Relaxed structures: SrSnO3

One point defect at a time was put into SrSnO3: Sr vacancy; Cu interstitial. The perfect cell has 30 atoms. Its lattice was held, and the atoms relaxed.

SrSnO3 (P21/m), relaxed in r2SCAN:
{"group": "P2_1/m", "cell": {"a": 6.242, "b": 4.104, "c": 6.821, "beta": 107.34}, "sites": [["O", "2e", 0.1808, 0.25, 0.6664], ["O", "2e", 0.2051, 0.75, 0.1226], ["O", "2e", 0.478, 0.25, 0.3768], ["Sn", "2e", 0.4958, 0.25, 0.6864], ["Sr", "2e", 0.007, 0.25, 0.2432]]}

SrSnO3 (P21/m), relaxed in r2SCAN+D3(BJ)-ATM:
{"group": "P2_1/m", "cell": {"a": 6.203, "b": 4.101, "c": 6.726, "beta": 106.48}, "sites": [["O", "2e", 0.176, 0.25, 0.6649], ["O", "2e", 0.2097, 0.75, 0.1195], ["O", "2e", 0.4811, 0.25, 0.3757], ["Sn", "2e", 0.4929, 0.25, 0.6883], ["Sr", "2e", 0.011, 0.25, 0.2444]]}

A neutral Sr vacancy in SrSnO3 (P21/m), 30-atom cell, spin-polarized, relaxed in r2SCAN:
29
Lattice="-6.241 -4.104 0.0892 4.3011 0 6.4506 -6.241 8.2081 0.0892" pbc="T T T"
O -4.883 -3.464 0.656
O -5.006 1.273 0.666
O -5.239 5.185 0.934
Sr -0.4 -0.932 1.577
Sr -6.737 3.191 1.662
Sn -3.672 -3.002 2.052
Sn -3.73 1.003 2.146
Sn -3.737 5.076 2.124
O -7.995 5.273 2.287
O -4.222 -1.012 2.442
O -1.849 0.841 2.362
O -8.021 1.129 2.372
O -3.991 3.064 2.543
O -9.903 3.036 2.643
O -4.268 -3.087 4.025
O -4.482 1.012 4.075
O -4.191 5.111 4.136
O -0.088 -1.037 4.262
O -6.492 3.109 4.314
Sn -4.544 -1.055 4.512
Sn -4.417 7.182 4.514
Sn -4.58 3.078 4.556
Sr -1.504 -3.003 4.944
Sr -1.551 0.95 4.858
Sr -1.499 5.139 4.997
O -0.125 3.008 5.086
O -2.897 -1.016 5.495
O -3.073 3.021 5.754
O -2.957 7.202 5.761

A neutral Sr vacancy in SrSnO3 (P21/m), 30-atom cell, spin-polarized, relaxed in PBEsol:
29
Lattice="-6.2059 -4.1045 0.0977 4.2676 0 6.424 -6.2059 8.2091 0.0977" pbc="T T T"
O -4.939 -3.381 0.661
O -4.988 1.294 0.673
O -5.166 5.156 0.908
Sr -6.626 3.137 1.656
Sr -6.579 7.204 1.67
Sn -3.667 -3.038 2.066
Sn -3.711 1.009 2.113
Sn -3.638 5.109 2.098
O -7.943 5.205 2.287
O -4.17 -1.027 2.433
O -1.821 0.78 2.368
O -7.926 1.183 2.413
O -3.935 3.072 2.541
O -3.875 7.184 2.521
O -4.23 -3.076 4.066
O -4.422 1.018 4.072
O -4.144 5.127 4.128
O -0.157 -1.041 4.301
O -6.447 3.126 4.364
Sn -4.542 -1.045 4.485
Sn -4.518 3.098 4.542
Sn -4.44 7.177 4.525
Sr -1.538 -3.021 4.902
Sr -1.559 0.954 4.888
Sr -1.501 5.15 4.945
O -0.184 3.028 4.967
O -2.901 -1.018 5.51
O -3.021 3.028 5.753
O -2.947 7.203 5.751

A neutral Sr vacancy in SrSnO3 (P21/m), 30-atom cell, spin-polarized, relaxed in r2SCAN+D3(BJ)-ATM:
29
Lattice="-6.2034 -4.1014 0.0345 4.3312 0 6.4256 -6.2034 8.2028 0.0345" pbc="T T T"
O -4.914 1.291 0.575
O -10.984 4.721 0.598
O -5.16 5.193 0.863
Sr -0.351 -0.924 1.57
Sr -6.65 3.19 1.588
Sn -3.601 -3.003 1.977
Sn -3.669 1.013 2.072
Sn -3.669 5.074 2.064
O -7.893 5.275 2.205
O -1.793 0.858 2.329
O -7.912 1.103 2.27
O -4.155 -1.01 2.361
O -9.78 3.028 2.536
O -3.934 3.068 2.487
O -4.228 -3.086 3.941
O -4.454 1.007 3.996
O -4.14 5.11 4.075
O -0.075 -1.035 4.22
O -6.45 3.107 4.204
Sn -4.505 -1.059 4.424
Sn -4.37 7.18 4.447
Sn -4.546 3.079 4.492
Sr -1.548 0.935 4.819
Sr -1.482 -2.993 4.889
Sr -1.472 5.139 4.932
O -0.129 2.993 5.05
O -2.894 -1.023 5.463
O -3.047 3.009 5.694
O -2.923 7.205 5.706

A neutral Cu interstitial in SrSnO3 (P21/m), 30-atom cell, relaxed in r2SCAN:
31
Lattice="-6.241 -4.104 0.0892 4.3011 0 6.4506 -6.241 8.2081 0.0892" pbc="T T T"
Cu -8.18 5.163 0.179
O -5.199 5.11 0.787
O -5.42 -3.042 0.95
O -5.256 1.042 0.896
Sr -6.721 -1.04 1.692
Sr -0.425 -0.926 1.66
Sr -6.643 3.046 1.735
Sn -3.697 -3.062 1.921
Sn -3.735 5.149 2.042
Sn -3.76 1.032 2.127
O -8.048 1.029 2.302
O -1.839 1.049 2.26
O -7.929 5.15 2.3
O -4.014 7.202 2.449
O -4.017 -1.014 2.51
O -4.022 3.087 2.524
O -4.362 5.166 4.017
O -4.044 -3.097 4.07
O -4.265 1.057 4.175
O -0.197 -0.912 4.323
O -0.16 3.001 4.343
O -6.488 3.101 4.378
Sn -4.47 -1.075 4.516
Sn -4.558 3.132 4.53
Sn -4.503 7.224 4.467
Sr -1.469 -3 4.944
Sr -1.38 5.108 4.854
Sr -1.571 1.036 4.972
O -2.99 -1.012 5.754
O -3.076 3.321 5.804
O -3.116 6.933 5.829

A neutral Cu interstitial in SrSnO3 (P21/m), 30-atom cell, relaxed in PBEsol:
31
Lattice="-6.2059 -4.1045 0.0977 4.2676 0 6.424 -6.2059 8.2091 0.0977" pbc="T T T"
Cu -8.065 5.148 0.218
O -5.196 5.112 0.772
O -5.368 -3.039 0.912
O -5.241 1.037 0.887
Sr -0.41 -0.913 1.648
Sr -6.67 -1.04 1.693
Sr -6.606 3.03 1.747
Sn -3.676 -3.058 1.941
Sn -3.718 5.146 2.021
Sn -3.733 1.032 2.116
O -1.805 1.052 2.244
O -7.989 1.017 2.302
O -7.868 5.156 2.292
O -4.002 7.207 2.44
O -4.015 -1.016 2.511
O -4.024 3.084 2.512
O -4.35 5.165 4.002
O -4.007 -3.098 4.084
O -4.222 1.06 4.178
O -0.228 -0.907 4.297
O -0.191 3.006 4.334
O -6.495 3.1 4.373
Sn -4.459 -1.067 4.53
Sn -4.557 3.134 4.528
Sn -4.492 7.218 4.468
Sr -1.4 5.106 4.829
Sr -1.463 -2.981 4.913
Sr -1.57 1.031 4.953
O -2.956 -1.01 5.751
O -3.087 3.342 5.827
O -3.125 6.911 5.852

A neutral Cu interstitial in SrSnO3 (P21/m), 30-atom cell, relaxed in r2SCAN+D3(BJ)-ATM:
31
Lattice="-6.2034 -4.1014 0.0345 4.3312 0 6.4256 -6.2034 8.2028 0.0345" pbc="T T T"
Cu -8.119 5.155 0.092
O -5.13 5.11 0.716
O -5.187 1.041 0.825
O -5.37 -3.042 0.89
Sr -6.658 -1.042 1.63
Sr -0.395 -0.938 1.646
Sr -6.56 3.058 1.654
Sn -3.657 -3.061 1.871
Sn -3.671 5.152 1.976
Sn -3.705 1.028 2.066
O -7.951 1.045 2.198
O -1.791 1.037 2.238
O -7.855 5.142 2.221
O -3.964 7.198 2.388
O -3.962 -1.014 2.45
O -3.944 3.087 2.454
O -4.02 -3.096 4.013
O -4.292 5.163 3.951
O -4.24 1.057 4.107
O -0.185 -0.929 4.289
O -0.154 2.996 4.287
O -6.421 3.116 4.272
Sn -4.456 7.215 4.404
Sn -4.433 -1.074 4.451
Sn -4.498 3.134 4.457
Sr -1.324 5.115 4.773
Sr -1.455 -3.01 4.883
Sr -1.545 1.031 4.909
O -2.963 -1.011 5.696
O -3.005 3.311 5.72
O -3.048 6.945 5.747
